Tetragonal TiCoSi from first principles

This crystal was built from ZrCoSi (P4/nmm) by replacing Zr by Ti.

Method
We optimised the atoms and lattice with plane-wave r2SCAN in our DFT code, keeping the symmetry. For comparison we relaxed it with the hybrid HSE06 (our DFT code), PBEsol (VASP) and the machine-learned potential SevenNet-l3i5.

Computing times, on virtual CPUs of a shared AMD EPYC server
Method | k-points | One run
r2SCAN (our DFT code) | 10×10×6 | 43 s on 1 CPU
r2SCAN (VASP) | 10×10×6 | not given
PBEsol (VASP) | 10×10×6 | not given
r2SCAN+rVV10 (VASP) | 10×10×6 | not given
HSE06 (our DFT code) | 8×8×5 | 67 s on 2 CPUs
SevenNet-l3i5 | n/a | under 1 s on 1 CPU
PBEsol+DMFT (w2dynamics) | 14×14×8 | not given
One run is the wall time to compute the 6-atom cell from scratch, at fixed geometry with those k-points, plus any analysis of its bands, orbitals and charges, which differs between methods. DMFT's k-points and times are for primitive cells, which can have fewer atoms, and one run covers its bands and all the iterations of its loop.

The properties listed below are for a state with no moment on Co. HSE06 tends to make a metal's bands too wide and its moments too large, so a GGA is often nearer to measurement. The density of states is a broadened average over interpolated bands, and can be 20% or more from the value at the Fermi level itself.

Properties
Property | r2SCAN | HSE06 | PBEsol | SevenNet-l3i5
Formation energy (eV/atom) | −0.712 | −0.624 | −0.820 | −0.781
Volume per atom (Å³) | 13.13 | 12.97 | 12.95 | 13.33
Bulk modulus (GPa) | n/a | 192 | 184 | 151
Density of states at E_F (states/eV per atom) | 0.75 | 0.58 | 0.82 | n/a
Shear modulus (GPa) | n/a | 106 | 97 | 49
Debye temperature from elasticity (K) | n/a | 604 | 579 | 416
Highest phonon at Γ (cm⁻¹) | 430 | 439 | 430 | 394

It has no band gap in r2SCAN, and the states at the Fermi level are mainly Ti d and Co d. It has none in HSE06 either. Dynamical mean-field theory (PBEsol+DMFT in w2dynamics; U = 7.3 eV and J = 0.88 eV on Co d; U = 3.7 eV and J = 0.57 eV on Ti d) describes the paramagnet at 600 K. Such results depend on U and J. The paramagnet is a Fermi liquid. It has a mass enhancement of 1.3 and no large unscreened d moment.

Experiment
A sample of this composition has been made, with a cell that fits Pnma (Landrum et al., 1998).

Stability
At 0 K, r2SCAN finds no imaginary vibration at the zone centre.

Structure
The crystal is tetragonal (P4/nmm). Its primitive cell in POSCAR format:
TiCoSi
1.0
3.6019 0 0
0 3.6019 0
0 0 6.0718
Si Co Ti
2 2 2
Direct
0.5 0 0.7671
0 0.5 0.2329
0 0 0
0.5 0.5 0
0.5 0 0.3274
0 0.5 0.6726